Computed properties of CuZn2O3 (I4/mmm)

This crystal was derived from MgZn2O3 (I4/mmm; itself made from ZnO by substitution) by replacing Mg by Cu.

PBEsol: plane-wave DFT (VASP), gave the structure
SevenNet-l3i5: machine-learned potential, relaxed for itself
r2SCAN+D3(BJ): meta-GGA DFT (GPAW), at the PBEsol geometry

Computing times, on virtual CPUs of a shared server
Method | k-points | One run
PBEsol (VASP) | 11×11×11 | not given
r2SCAN+D3(BJ) (GPAW) | 11×11×11 | 37 min on 8 CPUs
SevenNet-l3i5 | n/a | under 1 s on 1 CPU
One run is the wall time to compute the 6-atom cell from scratch, at fixed geometry with those k-points, plus any analysis of its bands, orbitals and charges, which differs between methods.

A machine-learned potential finds that this structure, once disturbed, distorts and gains at least 20 meV per atom. The density of states is a broadened average over interpolated bands, and can be 20% or more from the value at the Fermi level itself. PBEsol often misses the gap of magnetic compounds like this one. The spins were started parallel, and another order may lie lower.

Tetragonal, I4/mmm (No. 139), with a = 3.003 Å, c = 12.738 Å
O 2b (0, 0, 1/2), 4e (0, 0, 0.1662)
Cu 2a (0, 0, 0)
Zn 4e (0, 0, 0.3348)

Formation energy (eV/atom): PBEsol gives −1.066, SevenNet-l3i5 gives −0.993
Spin moment per atom (μB): PBEsol gives 0.11, r2SCAN+D3(BJ) gives 0.17
Volume per atom (Å³): PBEsol gives 9.57, SevenNet-l3i5 gives 9.89
Bulk modulus (GPa): SevenNet-l3i5 gives 175
Density of states at E_F (states/eV per atom): PBEsol gives 0.34, r2SCAN+D3(BJ) gives 0.17

It has no band gap in PBEsol, and the states at the Fermi level are mainly Cu d and O p. In GPAW, PBEsol converged to another spin state. With 15×15×15 k-points in place of 11×11×11, PBEsol gives a density of states at E_F of 0.31 states/eV per atom.

At 0 K, SevenNet-l3i5 finds it unstable, with imaginary vibration in a supercell of 24 atoms (down to 213i cm⁻¹).